Relaxed structures: Sc2Y2AlN5

One point defect at a time was put into Sc2Y2AlN5: Sc vacancy (site 1 of 2); Y vacancy (site 1 of 2); Y vacancy (site 2 of 2). The perfect cell has 30 atoms. Its lattice was held, and the atoms relaxed.

A neutral Sc vacancy (site 1 of 2) in Sc2Y2AlN5 (R3m), 30-atom cell, spin-polarized, relaxed in PBEsol (VASP):
29
Lattice="-4.8476 -2.7988 0 4.8476 -2.7988 0 1.6159 0.9329 13.093" pbc="T T T"
Y -1.616 -2.837 0.015
Y 1.648 -2.78 0.015
Y 4.815 -2.78 0.015
N -3.231 -1.866 1.536
N 0 -1.865 1.536
N 3.232 -1.866 1.53
Sc 0.015 -3.723 2.798
Sc -1.616 -0.95 2.778
Sc 1.601 -0.924 2.778
N -1.619 -2.799 4.059
N 1.622 -2.795 4.058
N -0.002 -0.002 4.059
Al -3.2 -1.884 5.198
Al 3.201 -1.884 5.188
Al 0 -1.829 5.198
N 0.001 -3.731 6.246
N -1.616 -0.935 6.253
N 1.614 -0.932 6.253
Y -1.582 -2.818 7.773
Y 1.583 -2.818 7.772
Y 4.848 -2.76 7.773
N -3.105 -1.939 9.081
N 3.104 -1.939 9.082
N 0 -1.719 9.081
Sc -1.616 -0.933 10.438
Sc 1.616 -0.933 10.438
N -1.744 -2.725 11.789
N 1.744 -2.725 11.788
N 0 -0.148 11.789

A neutral Y vacancy (site 1 of 2) in Sc2Y2AlN5 (R3m), 30-atom cell, spin-polarized, relaxed in PBEsol (VASP):
29
Lattice="-4.8476 -2.7988 0 4.8476 -2.7988 0 1.6159 0.9329 13.093" pbc="T T T"
Y -1.615 -2.799 0.062
Y 1.616 -2.798 0.062
N 0 -1.993 1.621
N -3.123 -1.803 1.621
N 3.121 -1.803 1.621
Sc -0.001 -3.776 2.732
Sc -1.578 -0.911 2.732
Sc 1.577 -0.911 2.732
N -1.616 -2.8 4.117
N 1.615 -2.799 4.117
N -0.002 -0.001 4.075
Al -3.219 -1.858 5.163
Al -0.001 -1.881 5.159
Al 3.218 -1.859 5.159
N 0.002 -3.737 6.277
N -1.613 -0.931 6.277
N 1.612 -0.929 6.277
Y -1.61 -2.802 7.724
Y 1.616 -2.793 7.724
Y -0.005 -0.003 7.718
N 0.001 -1.865 9.111
N 3.233 -1.865 9.111
N -3.23 -1.865 9.152
Sc 0.034 -3.751 10.486
Sc -1.649 -0.952 10.485
Sc 1.616 -0.894 10.486
N -1.503 -2.863 11.626
N 1.616 -2.669 11.626
N -0.112 -0.064 11.628

A neutral Y vacancy (site 2 of 2) in Sc2Y2AlN5 (R3m), 30-atom cell, spin-polarized, relaxed in PBEsol (VASP):
29
Lattice="-4.8476 -2.7988 0 4.8476 -2.7988 0 1.6159 0.9329 13.093" pbc="T T T"
Y -1.616 -2.805 0.065
Y 1.61 -2.796 0.065
Y 0.004 0.002 0.069
N -3.236 -1.868 1.517
N -0.001 -1.86 1.517
N 3.236 -1.87 1.517
Sc 0 -3.721 2.83
Sc -1.624 -0.938 2.82
Sc 1.625 -0.939 2.83
N -1.616 -2.796 3.982
N 1.618 -2.801 3.982
N -0.001 -0.001 4.088
Al -3.313 -1.913 5.263
Al 3.324 -1.926 5.269
Al -0.006 -1.756 5.269
N 0.001 -3.636 6.141
N 1.699 -0.98 6.141
N -1.697 -0.98 6.151
Y -1.616 -2.798 7.722
Y 1.616 -2.799 7.722
N -0.001 -1.998 9.231
N -3.118 -1.8 9.228
N 3.116 -1.8 9.231
Sc -0.001 -3.769 10.388
Sc -1.585 -0.915 10.389
Sc 1.583 -0.915 10.388
N -0.001 -0.001 11.711
N -1.616 -2.8 11.757
N 1.615 -2.798 11.757
